Relaxed structures: InGaO3

Biaxial strain was applied to InGaO3 in the (010) plane. Positive strain is tensile. Indices refer to the conventional cell of the ordered crystal (C2/m). The atoms and the rest of the lattice relaxed, so that the only stress is the imposed one.

InGaO3 (C2/m), +1.5% biaxial strain in the (010) plane, relaxed in PBEsol (VASP):
{"group": "C2/m", "cell": {"a": 13.196, "b": 3.201, "c": 6.11, "beta": 101.8}, "sites": [["Ga", "4i", 0.091, 0, 0.7941], ["In", "4i", 0.1527, 0.5, 0.3141], ["O", "4i", 0.0161, 0.5, 0.7457], ["O", "4i", 0.1575, 0, 0.0901], ["O", "4i", 0.172, 0, 0.572]]}

InGaO3 (C2/m), +3% biaxial strain in the (010) plane, relaxed in PBEsol (VASP):
{"group": "C2/m", "cell": {"a": 13.391, "b": 3.174, "c": 6.2, "beta": 101.8}, "sites": [["Ga", "4i", 0.0915, 0, 0.7951], ["In", "4i", 0.1519, 0.5, 0.316], ["O", "4i", 0.0162, 0.5, 0.7445], ["O", "4i", 0.1553, 0, 0.0903], ["O", "4i", 0.1725, 0, 0.5743]]}

InGaO3 (C2/m), +4.5% biaxial strain in the (010) plane, relaxed in PBEsol (VASP):
{"group": "C2/m", "cell": {"a": 13.586, "b": 3.149, "c": 6.291, "beta": 101.8}, "sites": [["Ga", "4i", 0.092, 0, 0.7961], ["In", "4i", 0.1511, 0.5, 0.3175], ["O", "4i", 0.0165, 0.5, 0.7437], ["O", "4i", 0.1533, 0, 0.0906], ["O", "4i", 0.1727, 0, 0.5758]]}

InGaO3 (C2/m), +4.5% biaxial strain in the (010) plane, other dimensions held, relaxed in PBEsol (VASP):
{"group": "C2/m", "cell": {"a": 13.586, "b": 3.233, "c": 6.291, "beta": 101.8}, "sites": [["Ga", "4i", 0.0914, 0, 0.797], ["In", "4i", 0.1503, 0.5, 0.3186], ["O", "4i", 0.0185, 0.5, 0.7448], ["O", "4i", 0.1505, 0, 0.0942], ["O", "4i", 0.1723, 0, 0.5752]]}
